Relaxed structures: Ba2CaCu2ZnO6

One point defect at a time was put into Ba2CaCu2ZnO6: O vacancy (5-fold site); Zn interstitial. The perfect cell has 48 atoms. Its lattice was held, and the atoms relaxed.

Ba2CaCu2ZnO6 (P4/mmm), relaxed in PBEsol:
{"group": "P4/mmm", "cell": {"a": 3.833, "c": 12.352}, "sites": [["Ba", "2g", 0, 0, 0.2792], ["Ca", "1a", 0, 0, 0], ["Cu", "2h", 0.5, 0.5, 0.1188], ["O", "2h", 0.5, 0.5, 0.3586], ["O", "4i", 0, 0.5, 0.1258], ["Zn", "1d", 0.5, 0.5, 0.5]]}

A neutral O vacancy (5-fold site) in Ba2CaCu2ZnO6 (P4/mmm), 48-atom cell, relaxed in r2SCAN:
{"group": "I4mm", "cell": {"a": 7.713, "c": 24.962}, "sites": [["Ba", "8c", 0.2453, 0.2453, 0.8889], ["Ba", "8c", 0.2479, 0.2479, 0.6097], ["Ca", "8c", 0.2497, 0.2497, 0.2495], ["Cu", "2a", 0, 0, 0.1899], ["Cu", "2a", 0, 0, 0.3112], ["Cu", "2a", 0, 0, 0.6899], ["Cu", "2a", 0, 0, 0.8087], ["Cu", "4b", 0, 0.5, 0.1905], ["Cu", "4b", 0, 0.5, 0.3104], ["O", "2a", 0, 0, 0.0694], ["O", "2a", 0, 0, 0.5732], ["O", "2a", 0, 0, 0.9295], ["O", "4b", 0, 0.5, 0.0692], ["O", "4b", 0, 0.5, 0.4287], ["O", "8d", 0, 0.2493, 0.3142], ["O", "8d", 0, 0.2499, 0.8125], ["O", "8d", 0, 0.25, 0.1881], ["O", "8d", 0, 0.2505, 0.6882], ["Zn", "2a", 0, 0, 0.4995], ["Zn", "2a", 0, 0, 0.9996], ["Zn", "4b", 0, 0.5, 0.499]]}

A neutral O vacancy (5-fold site) in Ba2CaCu2ZnO6 (P4/mmm), 48-atom cell, relaxed in PBEsol:
{"group": "I4mm", "cell": {"a": 7.666, "c": 24.704}, "sites": [["Ba", "8c", 0.2452, 0.2452, 0.8893], ["Ba", "8c", 0.2478, 0.2478, 0.6093], ["Ca", "8c", 0.2496, 0.2496, 0.2495], ["Cu", "2a", 0, 0, 0.19], ["Cu", "2a", 0, 0, 0.3111], ["Cu", "2a", 0, 0, 0.6899], ["Cu", "2a", 0, 0, 0.8084], ["Cu", "4b", 0, 0.5, 0.1906], ["Cu", "4b", 0, 0.5, 0.3102], ["O", "2a", 0, 0, 0.0701], ["O", "2a", 0, 0, 0.5735], ["O", "2a", 0, 0, 0.9287], ["O", "4b", 0, 0.5, 0.07], ["O", "4b", 0, 0.5, 0.428], ["O", "8d", 0, 0.2494, 0.3148], ["O", "8d", 0, 0.2499, 0.813], ["O", "8d", 0, 0.25, 0.1876], ["O", "8d", 0, 0.2505, 0.6877], ["Zn", "2a", 0, 0, 0.4987], ["Zn", "2a", 0, 0, 0.9996], ["Zn", "4b", 0, 0.5, 0.4991]]}

A neutral Zn interstitial in Ba2CaCu2ZnO6 (P4/mmm), 48-atom cell, relaxed in r2SCAN (doubtful: the cell, or its vacuum, may be too small for this result):
{"group": "Immm", "cell": {"a": 7.713, "b": 7.713, "c": 24.962}, "sites": [["Ba", "8l", 0, 0.248, 0.3897], ["Ba", "8l", 0, 0.2547, 0.1107], ["Ca", "8l", 0, 0.2502, 0.2499], ["Cu", "8m", 0.2497, 0, 0.3092], ["Cu", "8m", 0.25, 0.5, 0.3103], ["O", "4i", 0, 0, 0.1841], ["O", "4i", 0, 0, 0.3089], ["O", "4j", 0, 0.5, 0.1865], ["O", "4j", 0, 0.5, 0.3111], ["O", "8m", 0.1879, 0.5, 0.4426], ["O", "8m", 0.2443, 0.5, 0.0702], ["O", "16o", 0.2484, 0.2498, 0.1875], ["Zn", "2b", 0, 0.5, 0.5], ["Zn", "4e", 0.15, 0, 0], ["Zn", "4f", 0.2434, 0.5, 0]]}

A neutral Zn interstitial in Ba2CaCu2ZnO6 (P4/mmm), 48-atom cell, relaxed in PBEsol (doubtful: the cell, or its vacuum, may be too small for this result):
{"group": "Immm", "cell": {"a": 7.666, "b": 7.666, "c": 24.704}, "sites": [["Ba", "8l", 0, 0.2477, 0.3899], ["Ba", "8l", 0, 0.255, 0.1102], ["Ca", "8l", 0, 0.2502, 0.2498], ["Cu", "8m", 0.2497, 0, 0.3089], ["Cu", "8m", 0.2499, 0, 0.1899], ["O", "4i", 0, 0, 0.1835], ["O", "4i", 0, 0, 0.3092], ["O", "4j", 0, 0.5, 0.186], ["O", "4j", 0, 0.5, 0.3116], ["O", "8m", 0.1878, 0.5, 0.4418], ["O", "8m", 0.2439, 0.5, 0.0709], ["O", "16o", 0.2481, 0.2498, 0.187], ["Zn", "2b", 0, 0.5, 0.5], ["Zn", "4e", 0.1501, 0, 0], ["Zn", "4f", 0.2422, 0.5, 0]]}
